Relaxed structures: PbTiCSn

Hydrostatic pressure was applied to PbTiCSn. The atoms and the lattice relaxed at each pressure.

PbTiCSn (Pmm2), unstable to distortion according to a learned potential, relaxed in PBE+D3(BJ):
{"group": "Pmm2", "cell": {"a": 3.486, "b": 3.531, "c": 7.057}, "sites": [["C", "1d", 0.5, 0.5, 0.5196], ["Pb", "1a", 0, 0, 0.9864], ["Sn", "1b", 0, 0.5, 0.3407], ["Ti", "1c", 0.5, 0, 0.6534]]}

PbTiCSn (Pmm2), at 1 GPa, relaxed in PBE+D3(BJ):
{"group": "Pmm2", "cell": {"a": 3.465, "b": 3.51, "c": 7.04}, "sites": [["C", "1d", 0.5, 0.5, 0.5192], ["Pb", "1a", 0, 0, 0.9866], ["Sn", "1b", 0, 0.5, 0.3397], ["Ti", "1c", 0.5, 0, 0.6545]]}

PbTiCSn (Pmm2), at 2 GPa, relaxed in PBE+D3(BJ):
{"group": "Pmm2", "cell": {"a": 3.445, "b": 3.49, "c": 7.026}, "sites": [["C", "1d", 0.5, 0.5, 0.5189], ["Pb", "1a", 0, 0, 0.9867], ["Sn", "1b", 0, 0.5, 0.3388], ["Ti", "1c", 0.5, 0, 0.6557]]}

PbTiCSn (Pmm2), at 3 GPa, relaxed in PBE+D3(BJ):
{"group": "Pmm2", "cell": {"a": 3.426, "b": 3.471, "c": 7.015}, "sites": [["C", "1d", 0.5, 0.5, 0.5186], ["Pb", "1a", 0, 0, 0.9868], ["Sn", "1b", 0, 0.5, 0.3379], ["Ti", "1c", 0.5, 0, 0.6567]]}
